Relaxed structures: Ga2Al3N5

In Ga2Al3N5, one Ga atom in 10 was replaced by Si, Ge or Cd. All runs used one cell of 50 atoms, in which the atoms and the lattice relaxed.

Si substituting for Ga in Ga2Al3N5 (Imm2), 1 in 10, relaxed in r2SCAN:
50
Lattice="-6.2388 0.0004 4.4021 3.1208 0.0006 8.8061 4.6797 7.7993 2.2026" pbc="T T T"
Al -1.566 0.011 2.198
Al 1.567 3.123 2.2
N -0.004 0.002 3.261
N 0.002 3.167 3.267
N 3.099 6.24 3.356
Ga -3.122 1.562 4.396
Ga -0.009 1.574 4.408
Al -0.017 4.668 4.393
Al 3.113 4.667 4.399
N 1.546 7.786 5.443
N -1.559 4.633 5.474
N 1.545 4.645 5.454
N -4.664 1.545 5.574
N -1.573 1.549 5.574
N 1.558 1.564 5.557
Al 1.581 0.006 6.597
Al -1.553 3.125 6.615
Al 1.557 3.139 6.603
Ga -1.566 6.225 6.608
Ga 1.562 6.225 6.598
Ga 4.686 6.225 6.584
N -3.117 3.145 7.676
N 0.013 3.18 7.691
N 3.108 3.177 7.691
N 0.003 6.24 7.759
N 3.139 6.24 7.753
Ga -3.119 1.568 8.819
Ga 0.006 1.575 8.801
Ga 3.129 1.574 8.815
Al -0.007 4.691 8.815
Al 3.132 4.689 8.812
Al -0.003 7.783 8.82
Al 3.129 7.784 8.817
N -1.563 4.633 9.875
N 4.696 4.641 9.861
N 4.696 7.789 9.851
N -1.559 1.56 9.957
N 1.562 1.588 9.96
N 1.564 4.771 9.971
N 1.564 7.667 9.957
Al -1.577 0.004 10.999
Al -1.567 3.128 11.014
Al 1.561 3.139 11.026
Si 1.562 6.228 11.008
Ga 4.68 6.224 10.991
N -0.001 3.164 12.075
N 0.131 6.24 12.065
N 2.993 6.24 12.063
Al 0.022 4.667 13.199
N 1.562 7.799 14.272

Si substituting for Ga in Ga2Al3N5 (Imm2), 1 in 10, relaxed in PBEsol:
50
Lattice="-6.2465 0.0005 4.4058 3.1247 0.0007 8.8136 4.6854 7.8079 2.2046" pbc="T T T"
Al -1.567 0.011 2.2
Al 1.569 3.127 2.202
N -0.003 0.002 3.267
N 0.003 3.168 3.271
N 3.102 6.247 3.356
Ga -3.126 1.564 4.4
Ga -0.009 1.576 4.412
Al -0.017 4.674 4.398
Al 3.117 4.671 4.403
N -1.561 4.641 5.481
N 1.548 4.653 5.46
N 1.548 7.795 5.451
N -4.67 1.548 5.575
N -1.575 1.551 5.575
N 1.559 1.565 5.559
Al 1.582 0.005 6.603
Al -1.555 3.129 6.621
Al 1.559 3.142 6.609
Ga -1.568 6.232 6.615
Ga 1.565 6.233 6.604
Ga 4.693 6.233 6.59
N -3.121 3.144 7.684
N 0.013 3.18 7.699
N 3.112 3.177 7.699
N 0.003 6.246 7.762
N 3.143 6.246 7.757
Ga -3.123 1.569 8.827
Ga 0.006 1.577 8.808
Ga 3.133 1.575 8.823
Al -0.006 4.696 8.823
Al 3.135 4.694 8.82
Al -0.002 7.792 8.827
Al 3.132 7.793 8.824
N -1.564 4.641 9.885
N 4.701 4.649 9.871
N 4.701 7.798 9.863
N -1.56 1.562 9.962
N 1.564 1.59 9.966
N 1.566 4.777 9.979
N 1.566 7.678 9.966
Al -1.578 0.004 11.009
Al -1.569 3.131 11.024
Al 1.563 3.143 11.035
Si 1.564 6.236 11.017
Ga 4.684 6.232 11.001
N -0.002 3.165 12.087
N 0.129 6.247 12.075
N 2.999 6.247 12.073
Al 0.022 4.673 13.21
N 1.563 7.807 14.288

Si substituting for Ga in Ga2Al3N5 (Imm2), 1 in 10, relaxed in HSE06:
50
Lattice="-6.2369 0.0003 4.4035 3.1175 0.0006 8.8057 4.6772 7.7936 2.2016" pbc="T T T"
Al -1.566 0.011 2.199
Al 1.566 3.12 2.199
N -0.004 0.002 3.262
N 0.002 3.165 3.267
N 3.095 6.236 3.354
Ga -3.122 1.561 4.398
Ga -0.01 1.573 4.408
Al -0.018 4.664 4.392
Al 3.11 4.663 4.397
N 1.544 7.78 5.444
N -1.559 4.629 5.474
N 1.543 4.642 5.453
N -4.663 1.543 5.575
N -1.573 1.547 5.575
N 1.556 1.563 5.557
Al 1.58 0.007 6.597
Al -1.554 3.122 6.616
Al 1.554 3.137 6.603
Ga -1.567 6.219 6.61
Ga 1.56 6.22 6.598
Ga 4.684 6.22 6.582
N -3.117 3.141 7.677
N 0.011 3.178 7.692
N 3.105 3.175 7.691
N 0.002 6.236 7.759
N 3.137 6.236 7.752
Ga -3.12 1.566 8.821
Ga 0.004 1.575 8.801
Ga 3.125 1.573 8.815
Al -0.009 4.688 8.816
Al 3.129 4.687 8.811
Al -0.006 7.776 8.821
Al 3.127 7.778 8.817
N -1.564 4.629 9.875
N 4.692 4.637 9.859
N 4.693 7.783 9.852
N -1.56 1.558 9.957
N 1.559 1.587 9.96
N 1.562 4.769 9.972
N 1.562 7.66 9.959
Al -1.579 0.005 11.001
Al -1.569 3.125 11.015
Al 1.558 3.138 11.026
Si 1.559 6.223 11.008
Ga 4.674 6.219 10.989
N -0.004 3.161 12.075
N 0.13 6.236 12.064
N 2.989 6.235 12.061
Al 0.02 4.663 13.198
N 1.558 7.793 14.274

Ge substituting for Ga in Ga2Al3N5 (Imm2), 1 in 10, relaxed in r2SCAN:
50
Lattice="-6.2546 0.0004 4.4156 3.1278 0.0005 8.8319 4.6911 7.8206 2.2087" pbc="T T T"
Al -1.568 0.005 2.207
Al 1.566 3.132 2.208
N -0.003 0.002 3.27
N 0.001 3.176 3.278
N 3.118 6.256 3.367
Ga -3.129 1.571 4.413
Ga -0.004 1.578 4.418
Al -0.006 4.67 4.422
Al 3.123 4.683 4.414
N -1.563 4.645 5.49
N 1.558 4.653 5.48
N 1.559 7.813 5.471
N -4.683 1.559 5.581
N -1.57 1.56 5.581
N 1.562 1.567 5.574
Al 1.573 0.017 6.633
Al -1.561 3.133 6.63
Al 1.562 3.143 6.624
Ga -1.566 6.242 6.624
Ga 1.562 6.242 6.62
Ga 4.678 6.243 6.602
N -3.127 3.167 7.695
N 0.007 3.18 7.704
N 3.122 3.179 7.703
N 0.001 6.257 7.782
N 3.136 6.256 7.781
Ga -3.127 1.595 8.845
Ga 0.002 1.58 8.83
Ga 3.132 1.58 8.836
Al -0.017 4.692 8.825
Al 3.145 4.689 8.824
Al -0.015 7.816 8.83
Al 3.144 7.817 8.828
N -1.566 4.645 9.904
N 4.698 4.65 9.897
N 1.566 4.699 9.942
N 1.566 7.771 9.931
N 4.698 7.816 9.889
N -1.563 1.565 9.988
N 1.564 1.576 9.987
Al -1.569 0.015 11.049
Al -1.567 3.136 11.044
Ge 1.563 6.244 11.038
Ga 4.709 6.242 11.024
Al 1.565 3.125 11.057
N -3.126 0 12.104
N -0.001 3.174 12.111
N 0.049 6.257 12.16
N 3.078 6.257 12.158
Al 0.011 4.669 13.253

Ge substituting for Ga in Ga2Al3N5 (Imm2), 1 in 10, relaxed in PBEsol:
50
Lattice="-6.2607 0.0003 4.4162 3.1316 0.0006 8.8341 4.6961 7.8285 2.2095" pbc="T T T"
Al -1.569 0.005 2.207
Al 1.568 3.136 2.209
N -0.002 0.002 3.274
N 0.001 3.175 3.281
N 3.122 6.263 3.364
Ga -3.131 1.573 4.413
Ga -0.004 1.58 4.419
Al -0.005 4.675 4.424
Al 3.127 4.687 4.415
N -1.564 4.653 5.493
N 1.56 4.661 5.483
N 1.561 7.821 5.475
N -4.687 1.561 5.578
N -1.572 1.562 5.578
N 1.564 1.569 5.571
Al 1.575 0.017 6.635
Al -1.561 3.136 6.631
Al 1.564 3.145 6.626
Ga -1.568 6.248 6.626
Ga 1.565 6.249 6.621
Ga 4.684 6.249 6.604
N -3.129 3.166 7.699
N 0.007 3.179 7.707
N 3.125 3.178 7.706
N 0.002 6.263 7.78
N 3.14 6.263 7.779
Ga -3.13 1.595 8.847
Ga 0.003 1.581 8.832
Ga 3.136 1.581 8.838
Al -0.016 4.696 8.828
Al 3.149 4.694 8.826
Al -0.014 7.824 8.831
Al 3.147 7.825 8.83
N -1.567 4.653 9.908
N 1.568 4.706 9.945
N 4.703 4.658 9.902
N 1.568 7.781 9.935
N 4.703 7.824 9.894
N -1.564 1.566 9.987
N 1.567 1.578 9.986
Al -1.568 3.139 11.046
Ga 4.713 6.248 11.027
Ge 1.566 6.251 11.041
Al -1.57 0.015 11.052
Al 1.567 3.128 11.059
N -3.129 0 12.11
N 0 3.174 12.115
N 0.048 6.263 12.161
N 3.084 6.263 12.159
Al 0.011 4.674 13.257

Ge substituting for Ga in Ga2Al3N5 (Imm2), 1 in 10, relaxed in HSE06:
50
Lattice="-6.2529 0.0002 4.4212 3.1258 0.0006 8.8415 4.6894 7.8151 2.2107" pbc="T T T"
Al -1.568 0.005 2.21
Al 1.565 3.13 2.21
N -0.003 0.002 3.274
N 0.001 3.174 3.281
N 3.117 6.252 3.37
Ga -3.128 1.57 4.419
Ga -0.005 1.578 4.423
Al -0.006 4.667 4.427
Al 3.121 4.679 4.417
N -1.562 4.642 5.495
N 1.557 4.649 5.485
N 1.557 7.808 5.477
N -4.682 1.557 5.588
N -1.57 1.559 5.587
N 1.561 1.566 5.58
Al 1.572 0.017 6.641
Al -1.561 3.13 6.637
Al 1.561 3.14 6.631
Ga -1.567 6.237 6.632
Ga 1.562 6.237 6.628
Ga 4.677 6.238 6.609
N -3.127 3.163 7.704
N 0.006 3.178 7.712
N 3.12 3.177 7.71
N 0.001 6.252 7.791
N 3.135 6.252 7.789
Ga 0.001 1.58 8.84
Ga 3.13 1.58 8.846
Al -0.017 4.689 8.835
Al 3.143 4.686 8.833
Al -0.015 7.81 8.84
Al 3.142 7.812 8.839
Ga -3.127 1.593 8.856
N -1.567 4.641 9.914
N 4.696 4.646 9.907
N 1.565 7.763 9.944
N 4.696 7.81 9.9
N -1.563 1.563 10
N 1.563 1.576 9.998
N 1.565 4.699 9.954
Ga 4.705 6.237 11.037
Al -1.57 0.015 11.063
Al -1.567 3.133 11.055
Al 1.563 3.123 11.068
Ge 1.562 6.239 11.051
N -3.126 0.001 12.119
N -0.002 3.172 12.124
N 0.05 6.253 12.173
N 3.075 6.253 12.17
Al 0.009 4.666 13.268

Cd substituting for Ga in Ga2Al3N5 (Imm2), 1 in 10, spin-polarized, relaxed in r2SCAN:
50
Lattice="-6.2591 -0.0008 4.4506 3.1291 -0.001 8.9005 4.6944 7.8649 2.224" pbc="T T T"
Al 1.556 3.154 2.231
N -3.113 0.012 3.323
N -0.003 3.188 3.309
N 3.139 6.29 3.395
Ga 0.011 1.582 4.439
Ga -3.126 1.6 4.457
Al 0.012 4.675 4.486
Al 3.131 4.713 4.45
Al 3.131 7.858 4.455
N -1.568 4.671 5.537
N 4.704 7.859 5.516
N -4.713 1.599 5.593
N -1.547 1.59 5.588
N 1.569 1.569 5.614
N 1.582 4.662 5.554
Al -4.695 0.026 6.647
Al -1.564 0.028 6.653
Al 1.55 0.029 6.711
Al -1.574 3.145 6.669
Al 1.569 3.139 6.678
Ga -1.561 6.279 6.667
Ga 1.562 6.278 6.675
Ga 4.679 6.278 6.659
N -3.131 0.169 7.632
N -0.016 3.165 7.731
N 3.147 3.174 7.726
N -0.022 0.009 7.766
N -3.134 3.221 7.752
N -0.001 6.29 7.839
N 3.123 6.29 7.846
Ga -3.128 1.612 8.887
Ga -0.006 1.589 8.908
Ga 3.117 1.598 8.895
Al 0.001 4.683 8.868
Al 3.128 4.681 8.875
N 1.563 4.498 9.859
N -1.556 4.677 9.975
N 4.672 4.667 9.998
N 1.561 1.538 10.067
N -1.566 1.577 10.07
Al 1.565 3.125 11.108
Al -1.554 3.156 11.114
Cd 1.565 6.271 11.09
Ga 4.708 6.278 11.113
Al -1.553 0.035 11.167
N -3.133 0.003 12.205
N 0.004 3.194 12.205
N -0.156 6.29 12.438
N 3.286 6.29 12.447
Al -0.015 4.68 13.382

Cd substituting for Ga in Ga2Al3N5 (Imm2), 1 in 10, spin-polarized, relaxed in PBEsol:
50
Lattice="-6.2719 -0.0002 4.451 3.1349 0.0004 8.9006 4.7038 7.8665 2.225" pbc="T T T"
Al 1.559 3.154 2.232
N -3.119 0.014 3.325
N -0.002 3.186 3.312
N 3.153 6.291 3.391
Ga 0.011 1.583 4.441
Ga -3.134 1.6 4.458
Al 0.013 4.687 4.48
Al 3.137 4.716 4.453
Al 3.137 7.86 4.456
N -1.57 4.676 5.537
N 4.711 7.862 5.521
N -4.721 1.597 5.594
N -1.551 1.59 5.589
N 1.571 1.571 5.612
N 1.585 4.666 5.556
Al -4.71 0.02 6.648
Al -1.562 0.022 6.654
Al 1.552 0.02 6.704
Al -1.577 3.149 6.669
Al 1.571 3.142 6.681
Ga -1.564 6.281 6.665
Ga 1.564 6.28 6.673
Ga 4.691 6.28 6.667
N -3.138 0.164 7.637
N -0.016 3.166 7.735
N 3.153 3.173 7.731
N -0.021 0.011 7.77
N -3.14 3.217 7.754
N -0.002 6.292 7.835
N 3.122 6.292 7.842
Ga -3.134 1.612 8.895
Ga -0.006 1.59 8.908
Ga 3.124 1.596 8.893
Al -0.004 4.689 8.871
Al 3.138 4.688 8.877
N 1.566 4.512 9.863
N -1.561 4.682 9.979
N 4.682 4.671 10.001
N 1.564 1.545 10.064
N -1.569 1.579 10.068
Al 1.568 3.13 11.115
Al -1.556 3.158 11.117
Cd 1.566 6.273 11.108
Ga 4.714 6.281 11.121
Al -1.556 0.027 11.159
N -3.139 0.004 12.204
N 0.003 3.193 12.208
N -0.157 6.293 12.424
N 3.291 6.294 12.431
Al -0.017 4.692 13.377
